Relaxed structures: Li3NbS4

In Li3NbS4, a fraction x of the S atoms was replaced by Te. Every composition used one cell of 8 atoms with 4 of these sites, and the atoms and the lattice relaxed.

Li3NbTe2S2 (Cmm2), relaxed in PBEsol (GPAW):
{"group": "Cmm2", "cell": {"a": 8.414, "b": 9.293, "c": 6.272}, "sites": [["Li", "2a", 0, 0, 0.4822], ["Li", "4c", 0.25, 0.25, 0.029], ["Nb", "2a", 0, 0, 0.999], ["S", "4e", 0, 0.1963, 0.2136], ["Te", "4d", 0.2428, 0.5, 0.7668]]}
